Relaxed structures: K3OI

In K3OI, every K atom was replaced by Na, Cu or Ag. Each began in the structure of K3OI, and the atoms and the lattice relaxed within its symmetry.

K3OI (Pm-3m), relaxed in PBEsol (VASP):
{"group": "Pm-3m", "cell": {"a": 5.268}, "sites": [["I", "1b", 0.5, 0.5, 0.5], ["K", "3d", 0, 0, 0.5], ["O", "1a", 0, 0, 0]]}

K3OI (Pm-3m), relaxed in PBEsol+D3(BJ) (GPAW):
{"group": "Pm-3m", "cell": {"a": 5.15}, "sites": [["I", "1b", 0.5, 0.5, 0.5], ["K", "3d", 0, 0, 0.5], ["O", "1a", 0, 0, 0]]}

Na3OI (Pm-3m), relaxed in PBEsol (VASP):
{"group": "Pm-3m", "cell": {"a": 4.672}, "sites": [["I", "1b", 0.5, 0.5, 0.5], ["Na", "3d", 0, 0, 0.5], ["O", "1a", 0, 0, 0]]}

Na3OI (Pm-3m), relaxed in PBEsol+D3(BJ) (GPAW):
{"group": "Pm-3m", "cell": {"a": 4.581}, "sites": [["I", "1b", 0.5, 0.5, 0.5], ["Na", "3d", 0, 0, 0.5], ["O", "1a", 0, 0, 0]]}

Cu3OI (Pm-3m), unstable to distortion according to a learned potential, relaxed in PBEsol+D3(BJ) (GPAW):
{"group": "Pm-3m", "cell": {"a": 4.117}, "sites": [["Cu", "3d", 0, 0, 0.5], ["I", "1b", 0.5, 0.5, 0.5], ["O", "1a", 0, 0, 0]]}

Ag3OI (Pm-3m), unstable to distortion according to a learned potential, relaxed in PBEsol (VASP):
{"group": "Pm-3m", "cell": {"a": 4.543}, "sites": [["Ag", "3d", 0, 0, 0.5], ["I", "1b", 0.5, 0.5, 0.5], ["O", "1a", 0, 0, 0]]}

Ag3OI (Pm-3m), unstable to distortion according to a learned potential, relaxed in PBEsol+D3(BJ) (GPAW):
{"group": "Pm-3m", "cell": {"a": 4.491}, "sites": [["Ag", "3d", 0, 0, 0.5], ["I", "1b", 0.5, 0.5, 0.5], ["O", "1a", 0, 0, 0]]}
